Crystal record: Ru4NiGe5 (C2/m)

This crystal was built from Ru4NiSi5 (C2/m; itself made from RuSi by substitution) by replacing Si by Ge.

How was it computed?
PBEsol: plane-wave DFT, gave the structure
HSE06: hybrid DFT, relaxed for itself
SevenNet-l3i5: machine-learned potential, relaxed for itself
r2SCAN: meta-GGA DFT, relaxed for itself

Computing times, on virtual CPUs of a shared AMD EPYC server
Method | k-points | One run
PBEsol | 8×8×6 | 82 s on 1 CPU
r2SCAN | 8×8×6 | 73 s on 1 CPU
HSE06 | 8×8×6 | 54 s on 12 CPUs
SevenNet-l3i5 | n/a | under 1 s on 1 CPU
One run is the wall time to compute the 10-atom cell from scratch, at fixed geometry with those k-points, plus any analysis of its bands, orbitals and charges, which differs between methods.

The properties listed below are for a state with no moment on Ni. HSE06 tends to make a metal's bands too wide and its moments too large, so a GGA is often nearer to measurement. The density of states is a broadened average over interpolated bands, and can be 20% or more from the value at the Fermi level itself.

Where are the atoms?
The crystal is monoclinic, C2/m (No. 12), with a = 12.605 Å, b = 4.246 Å, c = 5.191 Å, β = 105.4°. Its sites are Ge 4i (0.6975, 0, 0.295), 2d (0, 1/2, 1/2), 4i (0.9025, 0, 0.096); Ni 2b (0, 1/2, 0); Ru 4i (0.1007, 0, 0.407), 4i (0.2993, 0, 0.197).

What does the calculation predict?
Property | PBEsol | HSE06 | SevenNet-l3i5 | r2SCAN
Formation energy (eV/atom) | −0.211 | −0.256 | −0.195 | −0.103
Volume per atom (Å³) | 13.39 | 13.37 | 13.78 | 13.51
Bulk modulus (GPa) | 217 | n/a | 214 | n/a
Density of states at E_F (states/eV per atom) | 0.64 | 0.36 | n/a | 0.62
Shear modulus (GPa) | 38 | n/a | 18 | n/a
Debye temperature from elasticity (K) | 275 | n/a | 188 | n/a
Highest phonon at Γ (cm⁻¹) | 230 | n/a | 217 | 224

It has no band gap in PBEsol. It has none in HSE06 either.

What is known of its stability?
At 0 K, PBEsol finds no imaginary vibration at the zone centre, though r2SCAN finds almost no stiffness against one strain.